Relaxed structures: Ba2TiPbO6

In Ba2TiPbO6, one Ti atom in 4 was replaced by Al or V. All runs used one cell of 40 atoms, in which the atoms and the lattice relaxed.

Al substituting for Ti in Ba2TiPbO6 (P4mm), 1 in 4, spin-polarized, relaxed in PBEsol (VASP):
{"group": "I4mm", "cell": {"a": 11.549, "c": 8.569}, "sites": [["Al", "2a", 0, 0, 0.7859], ["Ba", "8d", 0, 0.245, 0.5043], ["Ba", "8d", 0, 0.2492, 0.0073], ["O", "2a", 0, 0, 0.468], ["O", "2a", 0, 0, 0.9995], ["O", "4b", 0, 0.5, 0.4814], ["O", "8c", 0.1146, 0.1146, 0.7488], ["O", "8c", 0.1203, 0.1203, 0.2408], ["O", "8c", 0.2475, 0.2475, 0.4994], ["O", "16e", 0.118, 0.3812, 0.7422], ["Pb", "8c", 0.2476, 0.2476, 0.7508], ["Ti", "2a", 0, 0, 0.2551], ["Ti", "4b", 0, 0.5, 0.2728]]}

V substituting for Ti in Ba2TiPbO6 (P4mm), 1 in 4, relaxed in PBEsol (VASP):
{"group": "I4mm", "cell": {"a": 11.627, "c": 8.571}, "sites": [["Ba", "8d", 0, 0.2493, 0.4942], ["Ba", "8d", 0, 0.2533, 0.9927], ["O", "2a", 0, 0, 0.0265], ["O", "2a", 0, 0, 0.5213], ["O", "4b", 0, 0.5, 0.0188], ["O", "8c", 0.1125, 0.1125, 0.2586], ["O", "8c", 0.1171, 0.1171, 0.7642], ["O", "8c", 0.2485, 0.2485, 0.5033], ["O", "16e", 0.1171, 0.3818, 0.2578], ["Pb", "8c", 0.2496, 0.2496, 0.7519], ["Ti", "2a", 0, 0, 0.7291], ["Ti", "4b", 0, 0.5, 0.2299], ["V", "2a", 0, 0, 0.2249]]}
